Relaxed structures: Sn2S3Se

In Sn2S3Se, one Sn atom in 8 (next to 5 S and 1 Se) was replaced by Al, Fe or Sb. All runs used one cell of 24 atoms, in which the atoms and the lattice relaxed.

Al substituting for Sn (next to 5 S and 1 Se) in Sn2S3Se (Ima2), 1 in 8, relaxed in PBE (VASP):
24
Lattice="0 0.0677 7.2295 -7.699 0 0 0 -10.6299 -0.0939" pbc="T T T"
Sn -1.925 -7.98 -0.054
Sn -5.774 -2.661 -0.013
Sn -3.85 -5.363 1.846
Sn 0.001 -5.363 1.846
S -7.613 -2.732 1.808
S -3.935 -2.732 1.808
S -3.683 -7.923 1.858
S -0.166 -7.923 1.858
Se -5.774 -10.52 3.369
Se -1.925 -10.535 3.403
Al -1.925 -7.905 3.561
S -1.925 -5.435 3.598
S -5.774 -5.254 3.624
Sn -5.774 -2.625 3.603
Sn -3.85 -10.514 5.299
Sn 0.001 -10.514 5.299
S -3.686 -7.957 5.287
S -0.163 -7.957 5.287
S -7.613 -2.519 5.418
S -3.936 -2.519 5.418
S -1.925 -10.535 7.106
Se -5.774 -5.325 7.136
Se -1.925 -5.178 7.124
S -5.774 0.033 7.18

Fe substituting for Sn (next to 5 S and 1 Se) in Sn2S3Se (Ima2), 1 in 8, spin-polarized, relaxed in PBE (VASP):
24
Lattice="0 0.0934 7.3591 -7.6204 0 0 0 -10.5235 -0.1335" pbc="T T T"
Sn -1.905 -7.913 -0.081
Sn -5.715 -2.635 -0.027
S -7.547 -2.666 1.822
S -3.883 -2.666 1.822
Sn -7.618 -5.278 1.871
Sn -3.813 -5.278 1.871
S -3.562 -7.851 1.969
S -0.248 -7.851 1.969
Se -5.715 -10.38 3.404
Se -1.905 -10.26 3.411
Fe -1.905 -7.823 3.609
S -1.905 -5.511 3.629
Sn -5.715 -2.583 3.648
S -5.715 -5.182 3.665
S -3.563 -7.841 5.263
S -0.247 -7.841 5.263
Sn -3.805 -10.415 5.353
Sn -0.005 -10.415 5.353
S -7.546 -2.501 5.495
S -3.884 -2.501 5.495
Se -5.715 -5.281 7.289
Se -1.905 -5.084 7.267
S -5.715 0.077 7.273
S -1.905 0.088 7.296

Sb substituting for Sn (next to 5 S and 1 Se) in Sn2S3Se (Ima2), 1 in 8, relaxed in PBE (VASP):
24
Lattice="0 -0.018 7.5186 -7.6144 0 0 0 -10.65 0.0258" pbc="T T T"
Sn -1.904 -7.994 0.028
Sn -5.711 -2.66 0.017
S -3.741 -7.94 1.884
S -0.066 -7.94 1.884
Sn -3.806 -5.316 1.913
Sn -0.002 -5.316 1.913
S -7.53 -2.716 1.914
S -3.892 -2.716 1.914
S -5.711 -5.282 3.714
S -1.904 -5.318 3.712
Se -1.904 -0.126 3.723
Se -5.711 -10.598 3.757
Sb -1.904 -7.999 3.783
Sn -5.711 -2.673 3.777
S -3.754 -8.059 5.734
S -0.053 -8.059 5.734
S -7.53 -2.624 5.661
S -3.892 -2.624 5.661
Sn -7.612 -0.02 5.675
Sn -3.809 -0.02 5.675
S -1.904 -10.618 7.498
Se -5.711 -5.406 7.491
Se -1.904 -5.291 7.486
S -5.711 -0.069 7.476
